Computed properties of Fe2CoPt (R3m)

This crystal was built from Fe2CoNi (R3m; itself made from CoPt2Ni by substitution) by replacing Ni by Pt.

How was it computed?
The geometry is from PBE (VASP, 450 eV cutoff) under symmetry constraints. Single-point runs followed with r2SCAN (VASP). Values from the machine-learned potential PET-OMat-S follow a separate relaxation.

Computing times, on virtual CPUs of a shared server
Method | k-points | One run
PBE (VASP) | 16×16×16 | 2.6 min on 8 CPUs
r2SCAN (VASP) | 16×16×16 | 12 min on 12 CPUs
PET-OMat-S | n/a | under 1 s on 1 CPU
One run is the wall time to compute the 4-atom cell from scratch, at fixed geometry with those k-points, plus any analysis of its bands, orbitals and charges, which differs between methods.

A machine-learned potential finds that this structure, once disturbed, distorts and gains at least 24 meV per atom. The density of states is a broadened average over interpolated bands, and can be 20% or more from the value at the Fermi level itself. The Fermi velocity is from interpolated bands, which at times puts it 10 to 20% too low. The spins were started parallel, and another order may lie lower.

Where are the atoms?
data_Fe2CoPt
_symmetry_space_group_name_H-M 'R3m'
_symmetry_Int_Tables_number 160
_cell_length_a 2.693
_cell_length_b 2.693
_cell_length_c 24.723
_cell_angle_alpha 90
_cell_angle_beta 90
_cell_angle_gamma 120
loop_
_atom_site_label
_atom_site_fract_x
_atom_site_fract_y
_atom_site_fract_z
Fe1 0 0 0.4955
Fe2 0 0 0.7482
Co1 0 0 0.0063
Pt1 0 0 0.25

What does the calculation predict?
Property | PBE | PET-OMat-S | r2SCAN
Formation energy (eV/atom) | 0.016 | 0.021 | n/a
Spin moment per atom (μB) | 1.87 | n/a | 1.99
Volume per atom (Å³) | 12.94 | 12.84 | n/a
Density of states at E_F (states/eV per atom) | 0.88 | n/a | 0.52
Mean Fermi velocity (10⁵ m/s) | 3.1 | n/a | 4.7

It has no band gap in PBE, and the states at the Fermi level are mainly Fe d and Co d.

What is known of its stability?
At 0 K, PET-OMat-S finds it unstable against strain.